Relaxed structures: SiS2

In SiS2, one Si atom in 16 was replaced by Al, In or Sn. All runs used one cell of 48 atoms, in which the atoms and the lattice relaxed.

Al substituting for Si in SiS2 (Ibam), 1 in 16, spin-polarized, relaxed in r2SCAN+D3(BJ):
{"group": "F222", "cell": {"a": 11.06, "b": 19.451, "c": 21.655}, "sites": [["Al", "4a", 0, 0, 0], ["S", "16k", 0.1232, 0.0586, 0.4464], ["S", "16k", 0.1247, 0.1918, 0.5719], ["S", "16k", 0.1247, 0.0581, 0.6963], ["S", "16k", 0.1249, 0.1917, 0.3212], ["S", "16k", 0.1251, 0.1919, 0.8208], ["S", "16k", 0.1252, 0.1913, 0.072], ["S", "16k", 0.1252, 0.058, 0.1961], ["S", "16k", 0.1351, 0.0602, 0.9447], ["Si", "4b", 0, 0, 0.5], ["Si", "8e", 0.2497, 0, 0], ["Si", "8g", 0, 0, 0.2498], ["Si", "8h", 0.25, 0.25, 0.1253], ["Si", "8h", 0.25, 0.25, 0.6254], ["Si", "8i", 0.25, 0.0002, 0.75], ["Si", "16k", 0, 0.2497, 0.8747]]}

Al substituting for Si in SiS2 (Ibam), 1 in 16, spin-polarized, relaxed in PBE+D3(BJ):
{"group": "F222", "cell": {"a": 11.081, "b": 19.361, "c": 21.288}, "sites": [["Al", "4a", 0, 0, 0], ["S", "16k", 0.1232, 0.0593, 0.4451], ["S", "16k", 0.1247, 0.0588, 0.695], ["S", "16k", 0.1248, 0.1909, 0.5706], ["S", "16k", 0.125, 0.1912, 0.8195], ["S", "16k", 0.1251, 0.1909, 0.32], ["S", "16k", 0.1251, 0.1906, 0.0706], ["S", "16k", 0.1253, 0.0587, 0.1947], ["S", "16k", 0.135, 0.0609, 0.9433], ["Si", "4b", 0, 0, 0.5], ["Si", "8e", 0.2497, 0, 0], ["Si", "8g", 0, 0, 0.2498], ["Si", "8h", 0.25, 0.25, 0.1251], ["Si", "8h", 0.25, 0.25, 0.6253], ["Si", "8i", 0.25, 0.0002, 0.75], ["Si", "16k", 0, 0.2498, 0.8747]]}

In substituting for Si in SiS2 (Ibam), 1 in 16, spin-polarized, relaxed in r2SCAN+D3(BJ):
{"group": "F222", "cell": {"a": 11.165, "b": 19.472, "c": 21.681}, "sites": [["In", "4a", 0, 0, 0], ["S", "16k", 0.1183, 0.0595, 0.446], ["S", "16k", 0.1242, 0.1926, 0.572], ["S", "16k", 0.1248, 0.0581, 0.1968], ["S", "16k", 0.1248, 0.192, 0.3216], ["S", "16k", 0.1251, 0.0576, 0.6963], ["S", "16k", 0.1253, 0.1912, 0.0724], ["S", "16k", 0.1253, 0.1919, 0.821], ["S", "16k", 0.1539, 0.0625, 0.9423], ["Si", "4b", 0, 0, 0.5], ["Si", "8e", 0.2416, 0, 0.5], ["Si", "8g", 0, 0, 0.2501], ["Si", "8h", 0.25, 0.25, 0.1252], ["Si", "8h", 0.25, 0.25, 0.6254], ["Si", "8i", 0.25, 0.0001, 0.25], ["Si", "16k", 0, 0.2493, 0.8746]]}

In substituting for Si in SiS2 (Ibam), 1 in 16, spin-polarized, relaxed in PBE+D3(BJ):
{"group": "F222", "cell": {"a": 11.188, "b": 19.326, "c": 21.343}, "sites": [["In", "4b", 0, 0, 0.5], ["S", "16k", 0.1182, 0.0603, 0.9446], ["S", "16k", 0.1244, 0.1915, 0.0708], ["S", "16k", 0.1248, 0.0589, 0.6954], ["S", "16k", 0.125, 0.1911, 0.8204], ["S", "16k", 0.1251, 0.0583, 0.195], ["S", "16k", 0.1252, 0.1912, 0.3197], ["S", "16k", 0.1252, 0.1905, 0.571], ["S", "16k", 0.154, 0.0634, 0.4409], ["Si", "4a", 0, 0, 0], ["Si", "8e", 0.2415, 0, 0], ["Si", "8g", 0, 0, 0.2499], ["Si", "8h", 0.25, 0.25, 0.1254], ["Si", "8h", 0.25, 0.25, 0.6251], ["Si", "8i", 0.25, 0.0001, 0.75], ["Si", "16k", 0, 0.2495, 0.3747]]}

Sn substituting for Si in SiS2 (Ibam), 1 in 16, relaxed in r2SCAN+D3(BJ):
{"group": "F222", "cell": {"a": 11.156, "b": 19.193, "c": 22.068}, "sites": [["S", "16k", 0.1196, 0.0602, 0.9468], ["S", "16k", 0.1243, 0.0591, 0.6979], ["S", "16k", 0.1248, 0.1917, 0.0726], ["S", "16k", 0.1249, 0.1912, 0.5727], ["S", "16k", 0.125, 0.1915, 0.3218], ["S", "16k", 0.1251, 0.1913, 0.8223], ["S", "16k", 0.1256, 0.0584, 0.197], ["S", "16k", 0.1474, 0.0623, 0.4437], ["Si", "4a", 0, 0, 0], ["Si", "8e", 0.2398, 0, 0], ["Si", "8g", 0, 0, 0.2494], ["Si", "8h", 0.25, 0.25, 0.1253], ["Si", "8h", 0.25, 0.25, 0.6252], ["Si", "8i", 0.25, 0.0003, 0.75], ["Si", "16k", 0, 0.2499, 0.3747], ["Sn", "4b", 0, 0, 0.5]]}

Sn substituting for Si in SiS2 (Ibam), 1 in 16, relaxed in PBE+D3(BJ):
{"group": "F222", "cell": {"a": 11.178, "b": 19.114, "c": 21.689}, "sites": [["S", "16k", 0.1195, 0.0608, 0.9454], ["S", "16k", 0.1243, 0.0598, 0.6966], ["S", "16k", 0.1248, 0.1906, 0.5712], ["S", "16k", 0.1249, 0.1909, 0.3205], ["S", "16k", 0.1249, 0.1909, 0.0712], ["S", "16k", 0.1252, 0.1905, 0.8211], ["S", "16k", 0.1256, 0.059, 0.1957], ["S", "16k", 0.1479, 0.0632, 0.4423], ["Si", "4a", 0, 0, 0], ["Si", "8e", 0.2397, 0, 0], ["Si", "8g", 0, 0, 0.2494], ["Si", "8h", 0.25, 0.25, 0.1253], ["Si", "8h", 0.25, 0.25, 0.625], ["Si", "8i", 0.25, 0.0003, 0.75], ["Si", "16k", 0, 0.25, 0.3748], ["Sn", "4b", 0, 0, 0.5]]}
